Relaxed structures: CoN

In CoN, a fraction x of the Co atoms was replaced by Fe. Every composition used one cell of 8 atoms with 4 of these sites, and the atoms and the lattice relaxed.

CoN (F-43m), relaxed in r2SCAN (VASP):
{"group": "F-43m", "cell": {"a": 4.22}, "sites": [["Co", "4a", 0, 0, 0], ["N", "4c", 0.25, 0.25, 0.25]]}

CoN (F-43m), relaxed in LDA (VASP):
{"group": "F-43m", "cell": {"a": 4.167}, "sites": [["Co", "4a", 0, 0, 0], ["N", "4c", 0.25, 0.25, 0.25]]}

CoN (F-43m), relaxed in TM (VASP):
{"group": "F-43m", "cell": {"a": 4.223}, "sites": [["Co", "4a", 0, 0, 0], ["N", "4c", 0.25, 0.25, 0.25]]}

FeCo3N4 (P-43m), unstable to distortion according to a learned potential, relaxed in PBEsol (Quantum ESPRESSO):
{"group": "P-43m", "cell": {"a": 4.19}, "sites": [["Co", "3c", 0, 0.5, 0.5], ["Fe", "1a", 0, 0, 0], ["N", "4e", 0.2463, 0.2463, 0.2463]]}

FeCo3N4 (P-43m), unstable to distortion according to a learned potential, relaxed in LDA (VASP):
{"group": "P-43m", "cell": {"a": 4.164}, "sites": [["Co", "3c", 0, 0.5, 0.5], ["Fe", "1a", 0, 0, 0], ["N", "4e", 0.247, 0.247, 0.247]]}

FeCo3N4 (P-43m), unstable to distortion according to a learned potential, relaxed in TM (VASP):
{"group": "P-43m", "cell": {"a": 4.218}, "sites": [["Co", "3c", 0, 0.5, 0.5], ["Fe", "1a", 0, 0, 0], ["N", "4e", 0.2466, 0.2466, 0.2466]]}

FeCoN2 (P-4m2), relaxed in r2SCAN (VASP):
{"group": "P-4m2", "cell": {"a": 2.971, "c": 4.233}, "sites": [["Co", "1c", 0.5, 0.5, 0.5], ["Fe", "1a", 0, 0, 0], ["N", "2g", 0, 0.5, 0.7567]]}

FeCoN2 (P-4m2), relaxed in LDA (VASP):
{"group": "P-4m2", "cell": {"a": 2.938, "c": 4.172}, "sites": [["Co", "1c", 0.5, 0.5, 0.5], ["Fe", "1a", 0, 0, 0], ["N", "2g", 0, 0.5, 0.7561]]}

FeCoN2 (P-4m2), relaxed in TM (VASP):
{"group": "P-4m2", "cell": {"a": 2.972, "c": 4.233}, "sites": [["Co", "1c", 0.5, 0.5, 0.5], ["Fe", "1a", 0, 0, 0], ["N", "2g", 0, 0.5, 0.7569]]}

Fe3CoN4 (P-43m), relaxed in PBEsol (Quantum ESPRESSO):
{"group": "P-43m", "cell": {"a": 4.178}, "sites": [["Co", "1b", 0.5, 0.5, 0.5], ["Fe", "3d", 0, 0, 0.5], ["N", "4e", 0.2461, 0.2461, 0.7539]]}

Fe3CoN4 (P-43m), relaxed in LDA (VASP):
{"group": "P-43m", "cell": {"a": 4.158}, "sites": [["Co", "1b", 0.5, 0.5, 0.5], ["Fe", "3d", 0, 0, 0.5], ["N", "4e", 0.2469, 0.2469, 0.7531]]}

Fe3CoN4 (P-43m), relaxed in TM (VASP):
{"group": "P-43m", "cell": {"a": 4.209}, "sites": [["Co", "1b", 0.5, 0.5, 0.5], ["Fe", "3d", 0, 0, 0.5], ["N", "4e", 0.2462, 0.2462, 0.7538]]}

FeN (F-43m), relaxed in r2SCAN (VASP):
{"group": "F-43m", "cell": {"a": 4.208}, "sites": [["Fe", "4a", 0, 0, 0], ["N", "4c", 0.25, 0.25, 0.25]]}

FeN (F-43m), relaxed in LDA (VASP):
{"group": "F-43m", "cell": {"a": 4.158}, "sites": [["Fe", "4a", 0, 0, 0], ["N", "4c", 0.25, 0.25, 0.25]]}

FeN (F-43m), relaxed in TM (VASP):
{"group": "F-43m", "cell": {"a": 4.208}, "sites": [["Fe", "4a", 0, 0, 0], ["N", "4c", 0.25, 0.25, 0.25]]}
